Relaxed structures: FePdNi

The crystal structure of FePdNi was changed from C2/m to P3m1 or I4mm. The composition was held, and the atoms and the lattice relaxed within each structure's symmetry.

FePdNi (C2/m), spin-polarized, relaxed in PBEsol (our DFT code):
{"group": "C2/m", "cell": {"a": 8.336, "b": 3.594, "c": 5.197, "beta": 109.39}, "sites": [["Fe", "4i", 0.0046, 0, 0.2666], ["Ni", "4i", 0.1601, 0.5, 0.5752], ["Pd", "4i", 0.1679, 0.5, 0.0946]]}

FePdNi (C2/m), spin-polarized, relaxed in mBEEF (VASP):
{"group": "C2/m", "cell": {"a": 8.475, "b": 3.552, "c": 5.292, "beta": 109.11}, "sites": [["Fe", "4i", 0.001, 0, 0.2624], ["Ni", "4i", 0.1584, 0.5, 0.5752], ["Pd", "4i", 0.1674, 0.5, 0.0971]]}

FePdNi (C2/m), spin-polarized, relaxed in HSE06 (our DFT code) (doubtful: it relaxed to a cell whose proportions differ from the given one's by over 8%):
{"group": "C2/m", "cell": {"a": 8.75, "b": 3.415, "c": 5.631, "beta": 109.73}, "sites": [["Fe", "4i", 0.0033, 0, 0.7415], ["Ni", "4i", 0.1598, 0.5, 0.5764], ["Pd", "4i", 0.1647, 0.5, 0.0977]]}

FePdNi (C2/m), spin-polarized, relaxed in HISS (our DFT code):
{"group": "C2/m", "cell": {"a": 8.662, "b": 3.719, "c": 5.476, "beta": 110.31}, "sites": [["Fe", "4i", 0.0015, 0, 0.255], ["Ni", "4i", 0.1615, 0.5, 0.5796], ["Pd", "4i", 0.1697, 0.5, 0.1016]]}

FePdNi (P-6m2), spin-polarized, relaxed in PBEsol (our DFT code):
{"group": "P-6m2", "cell": {"a": 4.074, "c": 2.576}, "sites": [["Fe", "1a", 0, 0, 0], ["Ni", "1c", "1/3", "2/3", 0], ["Pd", "1f", "2/3", "1/3", 0.5]]}

FePdNi (P-6m2), spin-polarized, relaxed in mBEEF (VASP):
{"group": "P-6m2", "cell": {"a": 4.104, "c": 2.577}, "sites": [["Fe", "1a", 0, 0, 0], ["Ni", "1c", "1/3", "2/3", 0], ["Pd", "1f", "2/3", "1/3", 0.5]]}

FePdNi (P-6m2), spin-polarized, relaxed in HISS (our DFT code):
{"group": "P-6m2", "cell": {"a": 4.262, "c": 2.552}, "sites": [["Fe", "1a", 0, 0, 0], ["Ni", "1c", "1/3", "2/3", 0], ["Pd", "1f", "2/3", "1/3", 0.5]]}

FePdNi (I4mm), spin-polarized, relaxed in r2SCAN (our DFT code):
{"group": "I4mm", "cell": {"a": 2.659, "c": 10.699}, "sites": [["Fe", "2a", 0, 0, 0.9998], ["Ni", "2a", 0, 0, 0.6502], ["Pd", "2a", 0, 0, 0.3243]]}

FePdNi (I4mm), spin-polarized, relaxed in mBEEF (VASP):
{"group": "I4mm", "cell": {"a": 2.636, "c": 10.755}, "sites": [["Fe", "2a", 0, 0, 0.9989], ["Ni", "2a", 0, 0, 0.6514], ["Pd", "2a", 0, 0, 0.3241]]}

FePdNi (I4mm), spin-polarized, relaxed in HSE06 (our DFT code):
{"group": "I4mm", "cell": {"a": 2.686, "c": 10.81}, "sites": [["Fe", "2a", 0, 0, 0.9986], ["Ni", "2a", 0, 0, 0.6526], ["Pd", "2a", 0, 0, 0.3231]]}

FePdNi (I4mm), spin-polarized, relaxed in HISS (our DFT code) (doubtful: it relaxed to a cell whose proportions differ from the given one's by over 8%):
{"group": "I4mm", "cell": {"a": 2.825, "c": 10.475}, "sites": [["Fe", "2a", 0, 0, 0.9948], ["Ni", "2a", 0, 0, 0.6586], ["Pd", "2a", 0, 0, 0.3211]]}
